Relaxed structures: PtSe2

Shear strain was applied to PtSe2 between [1-100] and [11-20]. The strain is the decrease of the right angle between them, in hundredths of a radian. Only the atoms relaxed in the strained cells.

PtSe2 (P-3m1), relaxed in vdW-DF2 (SIESTA):
{"group": "P-3m1", "cell": {"a": 3.867, "c": 5.794}, "sites": [["Pt", "1a", 0, 0, 0], ["Se", "2d", "1/3", "2/3", 0.2414]]}

PtSe2 (P-3m1), +1.8% shear strain between [1-100] and [11-20], relaxed in r2SCAN+D3(BJ) (VASP):
{"group": "P-1", "cell": {"a": 3.704, "b": 3.733, "c": 5.204, "alpha": 90.0, "beta": 90.0, "gamma": 119.22}, "sites": [["Pt", "1a", 0, 0, 0], ["Se", "2i", 0.3334, 0.6641, 0.7512]]}

PtSe2 (P-3m1), +1.8% shear strain between [1-100] and [11-20], relaxed in rev-vdW-DF2 (VASP):
{"group": "P-1", "cell": {"a": 3.756, "b": 3.785, "c": 4.969, "alpha": 90.0, "beta": 90.0, "gamma": 119.22}, "sites": [["Pt", "1a", 0, 0, 0], ["Se", "2i", 0.3334, 0.6643, 0.7397]]}

PtSe2 (P-3m1), +1.8% shear strain between [1-100] and [11-20], relaxed in r2SCAN+rVV10 (VASP):
{"group": "P-1", "cell": {"a": 3.705, "b": 3.734, "c": 5.283, "alpha": 90.0, "beta": 90.0, "gamma": 119.22}, "sites": [["Pt", "1a", 0, 0, 0], ["Se", "2i", 0.3334, 0.664, 0.7539]]}

PtSe2 (P-3m1), +1.8% shear strain between [1-100] and [11-20], relaxed in vdW-DF2 (SIESTA):
{"group": "P-1", "cell": {"a": 3.837, "b": 3.867, "c": 5.792, "alpha": 90.0, "beta": 90.0, "gamma": 119.22}, "sites": [["Pt", "1a", 0, 0, 0], ["Se", "2i", 0.3334, 0.6642, 0.7585]]}

PtSe2 (P-3m1), +3.6% shear strain between [1-100] and [11-20], relaxed in r2SCAN+D3(BJ) (VASP):
{"group": "P-1", "cell": {"a": 3.675, "b": 3.733, "c": 5.204, "alpha": 90.0, "beta": 90.0, "gamma": 118.44}, "sites": [["Pt", "1a", 0, 0, 0], ["Se", "2i", 0.3334, 0.6615, 0.7512]]}

PtSe2 (P-3m1), +3.6% shear strain between [1-100] and [11-20], relaxed in rev-vdW-DF2 (VASP):
{"group": "P-1", "cell": {"a": 3.726, "b": 3.786, "c": 4.969, "alpha": 90.0, "beta": 90.0, "gamma": 118.44}, "sites": [["Pt", "1a", 0, 0, 0], ["Se", "2i", 0.3334, 0.6618, 0.7397]]}

PtSe2 (P-3m1), +3.6% shear strain between [1-100] and [11-20], relaxed in r2SCAN+rVV10 (VASP):
{"group": "P-1", "cell": {"a": 3.676, "b": 3.735, "c": 5.283, "alpha": 90.0, "beta": 90.0, "gamma": 118.44}, "sites": [["Pt", "1a", 0, 0, 0], ["Se", "2i", 0.3335, 0.6613, 0.7539]]}

PtSe2 (P-3m1), +3.6% shear strain between [1-100] and [11-20], relaxed in vdW-DF2 (SIESTA):
{"group": "P-1", "cell": {"a": 3.807, "b": 3.868, "c": 5.792, "alpha": 90.0, "beta": 90.0, "gamma": 118.44}, "sites": [["Pt", "1a", 0, 0, 0], ["Se", "2i", 0.3336, 0.6619, 0.7584]]}

PtSe2 (P-3m1), +5.4% shear strain between [1-100] and [11-20], relaxed in r2SCAN+D3(BJ) (VASP):
{"group": "P-1", "cell": {"a": 3.646, "b": 3.734, "c": 5.204, "alpha": 90.0, "beta": 90.0, "gamma": 117.66}, "sites": [["Pt", "1a", 0, 0, 0], ["Se", "2i", 0.3335, 0.6589, 0.7511]]}

PtSe2 (P-3m1), +5.4% shear strain between [1-100] and [11-20], relaxed in rev-vdW-DF2 (VASP):
{"group": "P-1", "cell": {"a": 3.697, "b": 3.787, "c": 4.969, "alpha": 90.0, "beta": 90.0, "gamma": 117.66}, "sites": [["Pt", "1a", 0, 0, 0], ["Se", "2i", 0.3335, 0.6594, 0.7397]]}

PtSe2 (P-3m1), +5.4% shear strain between [1-100] and [11-20], relaxed in r2SCAN+rVV10 (VASP):
{"group": "P-1", "cell": {"a": 3.647, "b": 3.735, "c": 5.283, "alpha": 90.0, "beta": 90.0, "gamma": 117.66}, "sites": [["Pt", "1a", 0, 0, 0], ["Se", "2i", 0.3336, 0.6587, 0.7538]]}

PtSe2 (P-3m1), +5.4% shear strain between [1-100] and [11-20], relaxed in vdW-DF2 (SIESTA):
{"group": "P-1", "cell": {"a": 3.777, "b": 3.869, "c": 5.792, "alpha": 90.0, "beta": 90.0, "gamma": 117.66}, "sites": [["Pt", "1a", 0, 0, 0], ["Se", "2i", 0.3338, 0.6594, 0.7582]]}
